Relaxed structures: W2Si

Biaxial strain was applied to W2Si in the (0001) plane. Positive strain is tensile. The atoms and the rest of the lattice relaxed, so that the only stress is the imposed one.

W2Si (P-31m), relaxed in MS2 (GPAW):
{"group": "P-31m", "cell": {"a": 5.698, "c": 5.589}, "sites": [["Si", "1a", 0, 0, 0], ["Si", "2d", "1/3", "2/3", 0.5], ["W", "6k", 0, 0.39, 0.1839]]}

W2Si (P-31m), -2% biaxial strain in the (0001) plane, relaxed in r2SCAN (VASP):
{"group": "P-31m", "cell": {"a": 5.723, "c": 5.56}, "sites": [["Si", "1a", 0, 0, 0], ["Si", "2d", "1/3", "2/3", 0.5], ["W", "6k", 0, 0.389, 0.1852]]}

W2Si (P-31m), -2% biaxial strain in the (0001) plane, relaxed in PBEsol (GPAW):
{"group": "P-31m", "cell": {"a": 5.616, "c": 5.732}, "sites": [["Si", "1a", 0, 0, 0], ["Si", "2d", "1/3", "2/3", 0.5], ["W", "6k", 0, 0.392, 0.1822]]}

W2Si (P-31m), -1% biaxial strain in the (0001) plane, relaxed in r2SCAN (VASP):
{"group": "P-31m", "cell": {"a": 5.782, "c": 5.467}, "sites": [["Si", "1a", 0, 0, 0], ["Si", "2d", "1/3", "2/3", 0.5], ["W", "6k", 0, 0.3875, 0.1867]]}

W2Si (P-31m), -1% biaxial strain in the (0001) plane, relaxed in PBEsol (GPAW):
{"group": "P-31m", "cell": {"a": 5.673, "c": 5.628}, "sites": [["Si", "1a", 0, 0, 0], ["Si", "2d", "1/3", "2/3", 0.5], ["W", "6k", 0, 0.3903, 0.1837]]}

W2Si (P-31m), +1% biaxial strain in the (0001) plane, relaxed in r2SCAN (VASP):
{"group": "P-31m", "cell": {"a": 5.899, "c": 5.327}, "sites": [["Si", "1a", 0, 0, 0], ["Si", "2d", "1/3", "2/3", 0.5], ["W", "6k", 0, 0.3858, 0.1883]]}

W2Si (P-31m), +1% biaxial strain in the (0001) plane, relaxed in PBEsol (GPAW):
{"group": "P-31m", "cell": {"a": 5.788, "c": 5.444}, "sites": [["Si", "1a", 0, 0, 0], ["Si", "2d", "1/3", "2/3", 0.5], ["W", "6k", 0, 0.3876, 0.1866]]}

W2Si (P-31m), +2% biaxial strain in the (0001) plane, relaxed in r2SCAN (VASP):
{"group": "P-31m", "cell": {"a": 5.957, "c": 5.264}, "sites": [["Si", "1a", 0, 0, 0], ["Si", "2d", "1/3", "2/3", 0.5], ["W", "6k", 0, 0.3851, 0.189]]}

W2Si (P-31m), +2% biaxial strain in the (0001) plane, relaxed in PBEsol (GPAW):
{"group": "P-31m", "cell": {"a": 5.845, "c": 5.364}, "sites": [["Si", "1a", 0, 0, 0], ["Si", "2d", "1/3", "2/3", 0.5], ["W", "6k", 0, 0.3864, 0.1877]]}

W2Si (P-31m), +2% biaxial strain in the (0001) plane, relaxed in LDA (VASP):
{"group": "P-31m", "cell": {"a": 5.809, "c": 5.353}, "sites": [["Si", "1a", 0, 0, 0], ["Si", "2d", "1/3", "2/3", 0.5], ["W", "6k", 0, 0.3881, 0.1852]]}

W2Si (P-31m), +2% biaxial strain in the (0001) plane, relaxed in MS2 (GPAW):
{"group": "P-31m", "cell": {"a": 5.813, "c": 5.407}, "sites": [["Si", "1a", 0, 0, 0], ["Si", "2d", "1/3", "2/3", 0.5], ["W", "6k", 0, 0.3873, 0.1869]]}

W2Si (P-31m), +2% biaxial strain in the (0001) plane, other dimensions held, relaxed in r2SCAN (VASP):
{"group": "P-31m", "cell": {"a": 5.957, "c": 5.392}, "sites": [["Si", "1a", 0, 0, 0], ["Si", "2d", "1/3", "2/3", 0.5], ["W", "6k", 0, 0.3872, 0.1863]]}

W2Si (P-31m), +2% biaxial strain in the (0001) plane, other dimensions held, relaxed in PBEsol (GPAW):
{"group": "P-31m", "cell": {"a": 5.845, "c": 5.535}, "sites": [["Si", "1a", 0, 0, 0], ["Si", "2d", "1/3", "2/3", 0.5], ["W", "6k", 0, 0.3895, 0.184]]}
